Computed properties of Ga2Ir (P4/mmm)

Ga2Ir was derived from Al2Cu (P4/mmm) by replacing Al by Ga, then replacing Cu by Ir.

How was it computed?
The geometry is from PBEsol (ABINIT, 30 Ha cutoff) under symmetry constraints. Single-point runs followed with rSCAN (VASP). Values from the machine-learned potential SevenNet-l3i5 and PBE (VASP) follow a separate relaxation.

Computing times, on virtual CPUs of a shared server
Method | k-points | One run
PBEsol (ABINIT) | 9×9×13 | 3.2 min on 2 CPUs
PBE (VASP) | 9×9×13 | not given
rSCAN (VASP) | 9×9×13 | not given
SevenNet-l3i5 | n/a | under 1 s on 1 CPU
One run is the wall time to compute the 3-atom cell from scratch, at fixed geometry with those k-points, plus any analysis of its bands, orbitals and charges, which differs between methods.

A machine-learned potential finds that this structure, once disturbed, distorts and gains at least 70 meV per atom. The density of states is a broadened average over interpolated bands, and can be 20% or more from the value at the Fermi level itself. The Fermi velocity is from interpolated bands, which at times puts it 10 to 20% too low.

What does the calculation predict?
Formation energy (eV/atom): PBEsol gives −0.284, SevenNet-l3i5 gives −0.382, PBE gives −0.295
Volume per atom (Å³): PBEsol gives 17.17, SevenNet-l3i5 gives 17.63, PBE gives 17.91
Bulk modulus (GPa): SevenNet-l3i5 gives 140
Density of states at E_F (states/eV per atom): PBEsol gives 0.45, rSCAN gives 0.39, PBE gives 0.45
Highest phonon at Γ (cm⁻¹): SevenNet-l3i5 gives 269, PBE gives 232
Mean Fermi velocity (10⁵ m/s): PBEsol gives 6.9, rSCAN gives 7.8, PBE gives 6.7

It has no band gap in PBEsol, and the states at the Fermi level are mainly Ir d and Ga p.

What is known of its stability?
At 0 K, PBEsol in the program VASP finds no imaginary vibration at the zone centre, though SevenNet-l3i5 finds it unstable, with imaginary vibration in a supercell of 48 atoms (down to 44i cm⁻¹).

Where are the atoms?
The crystal is tetragonal (P4/mmm). Its primitive cell in POSCAR format:
Ga2Ir
1.0
4.2819 0 0
0 4.2819 0
0 0 2.8096
Ga Ir
2 1
Direct
0.5 0 0.5
0 0.5 0.5
0 0 0